Relaxed structures: Zr3CN2

In Zr3CN2, one Zr atom in 12 (next to 6 N) was replaced by Sc, Ta or Pb. All runs used one cell of 24 atoms, in which the atoms and the lattice relaxed.

Sc substituting for Zr (next to 6 N) in Zr3CN2 (P-3m1), 1 in 12, relaxed in PBEsol (VASP):
{"group": "P-3m1", "cell": {"a": 6.499, "c": 7.933}, "sites": [["C", "1b", 0, 0, 0.5], ["C", "3f", 0, 0.5, 0.5], ["N", "2d", "1/3", "2/3", 0.8394], ["N", "6i", 0.1667, 0.3334, 0.1601], ["Sc", "1a", 0, 0, 0], ["Zr", "2d", "1/3", "2/3", 0.3362], ["Zr", "3e", 0, 0.5, 0], ["Zr", "6i", 0.1663, 0.3326, 0.666]]}

Ta substituting for Zr (next to 6 N) in Zr3CN2 (P-3m1), 1 in 12, relaxed in PBEsol (VASP):
{"group": "P-3m1", "cell": {"a": 6.482, "c": 7.918}, "sites": [["C", "1b", 0, 0, 0.5], ["C", "3f", 0, 0.5, 0.5], ["N", "2d", "1/3", "2/3", 0.8388], ["N", "6i", 0.1629, 0.3259, 0.1581], ["Ta", "1a", 0, 0, 0], ["Zr", "2d", "1/3", "2/3", 0.3332], ["Zr", "3e", 0, 0.5, 0], ["Zr", "6i", 0.1663, 0.3327, 0.6664]]}

Pb substituting for Zr (next to 6 N) in Zr3CN2 (P-3m1), 1 in 12, relaxed in PBEsol (VASP):
{"group": "P-3m1", "cell": {"a": 6.593, "c": 8.009}, "sites": [["C", "1b", 0, 0, 0.5], ["C", "3f", 0, 0.5, 0.5], ["N", "2d", "1/3", "2/3", 0.8401], ["N", "6i", 0.1794, 0.3588, 0.1699], ["Pb", "1a", 0, 0, 0], ["Zr", "2d", "1/3", "2/3", 0.3408], ["Zr", "3e", 0, 0.5, 0], ["Zr", "6i", 0.167, 0.334, 0.6638]]}
